Relaxed structures: VHfTaC3

In VHfTaC3, every Ta atom was replaced by Nb, Mo or W. Each began in the structure of VHfTaC3, and the atoms and the lattice relaxed within its symmetry.

VHfTaC3 (P-3m1), relaxed in r2SCAN:
{"group": "P-3m1", "cell": {"a": 3.142, "c": 15.193}, "sites": [["C", "2c", 0, 0, 0.2568], ["C", "2d", "1/3", "2/3", 0.4234], ["C", "2d", "1/3", "2/3", 0.9238], ["Hf", "2d", "1/3", "2/3", 0.1635], ["Ta", "2d", "1/3", "2/3", 0.6576], ["V", "1a", 0, 0, 0], ["V", "1b", 0, 0, 0.5]]}

VHfTaC3 (P-3m1), relaxed in PBEsol:
{"group": "P-3m1", "cell": {"a": 3.121, "c": 15.102}, "sites": [["C", "2c", 0, 0, 0.2566], ["C", "2d", "1/3", "2/3", 0.4242], ["C", "2d", "1/3", "2/3", 0.9244], ["Hf", "2d", "1/3", "2/3", 0.1635], ["Ta", "2d", "1/3", "2/3", 0.6578], ["V", "1a", 0, 0, 0], ["V", "1b", 0, 0, 0.5]]}

VHfTaC3 (P-3m1), relaxed in r2SCAN+SOC:
{"group": "P-3m1", "cell": {"a": 3.14, "c": 15.188}, "sites": [["C", "2c", 0, 0, 0.2567], ["C", "2d", "1/3", "2/3", 0.4233], ["C", "2d", "1/3", "2/3", 0.9237], ["Hf", "2d", "1/3", "2/3", 0.1635], ["Ta", "2d", "1/3", "2/3", 0.6577], ["V", "1a", 0, 0, 0], ["V", "1b", 0, 0, 0.5]]}

VHfNbC3 (P-3m1), relaxed in PBEsol:
{"group": "P-3m1", "cell": {"a": 3.121, "c": 15.123}, "sites": [["C", "2c", 0, 0, 0.256], ["C", "2d", "1/3", "2/3", 0.4252], ["C", "2d", "1/3", "2/3", 0.9245], ["Hf", "2d", "1/3", "2/3", 0.1639], ["Nb", "2d", "1/3", "2/3", 0.6578], ["V", "1a", 0, 0, 0], ["V", "1b", 0, 0, 0.5]]}

VHfNbC3 (P-3m1), relaxed in r2SCAN+SOC:
{"group": "P-3m1", "cell": {"a": 3.143, "c": 15.22}, "sites": [["C", "2c", 0, 0, 0.2557], ["C", "2d", "1/3", "2/3", 0.4246], ["C", "2d", "1/3", "2/3", 0.9238], ["Hf", "2d", "1/3", "2/3", 0.1637], ["Nb", "2d", "1/3", "2/3", 0.6578], ["V", "1a", 0, 0, 0], ["V", "1b", 0, 0, 0.5]]}

VHfMoC3 (P-3m1), relaxed in PBEsol:
{"group": "P-3m1", "cell": {"a": 3.079, "c": 15.055}, "sites": [["C", "2c", 0, 0, 0.2597], ["C", "2d", "1/3", "2/3", 0.4257], ["C", "2d", "1/3", "2/3", 0.9233], ["Hf", "2d", "1/3", "2/3", 0.1661], ["Mo", "2d", "1/3", "2/3", 0.6578], ["V", "1a", 0, 0, 0], ["V", "1b", 0, 0, 0.5]]}

VHfMoC3 (P-3m1), relaxed in r2SCAN+SOC:
{"group": "P-3m1", "cell": {"a": 3.099, "c": 15.153}, "sites": [["C", "2c", 0, 0, 0.2592], ["C", "2d", "1/3", "2/3", 0.4253], ["C", "2d", "1/3", "2/3", 0.9228], ["Hf", "2d", "1/3", "2/3", 0.1659], ["Mo", "2d", "1/3", "2/3", 0.6581], ["V", "1a", 0, 0, 0], ["V", "1b", 0, 0, 0.5]]}

VHfWC3 (P-3m1), relaxed in r2SCAN:
{"group": "P-3m1", "cell": {"a": 3.103, "c": 15.143}, "sites": [["C", "2c", 0, 0, 0.2599], ["C", "2d", "1/3", "2/3", 0.424], ["C", "2d", "1/3", "2/3", 0.923], ["Hf", "2d", "1/3", "2/3", 0.1653], ["V", "1a", 0, 0, 0], ["V", "1b", 0, 0, 0.5], ["W", "2d", "1/3", "2/3", 0.658]]}

VHfWC3 (P-3m1), relaxed in PBEsol:
{"group": "P-3m1", "cell": {"a": 3.084, "c": 15.05}, "sites": [["C", "2c", 0, 0, 0.2599], ["C", "2d", "1/3", "2/3", 0.4247], ["C", "2d", "1/3", "2/3", 0.9236], ["Hf", "2d", "1/3", "2/3", 0.1654], ["V", "1a", 0, 0, 0], ["V", "1b", 0, 0, 0.5], ["W", "2d", "1/3", "2/3", 0.6578]]}

VHfWC3 (P-3m1), relaxed in r2SCAN+SOC:
{"group": "P-3m1", "cell": {"a": 3.102, "c": 15.139}, "sites": [["C", "2c", 0, 0, 0.2598], ["C", "2d", "1/3", "2/3", 0.424], ["C", "2d", "1/3", "2/3", 0.9229], ["Hf", "2d", "1/3", "2/3", 0.1653], ["V", "1a", 0, 0, 0], ["V", "1b", 0, 0, 0.5], ["W", "2d", "1/3", "2/3", 0.6581]]}
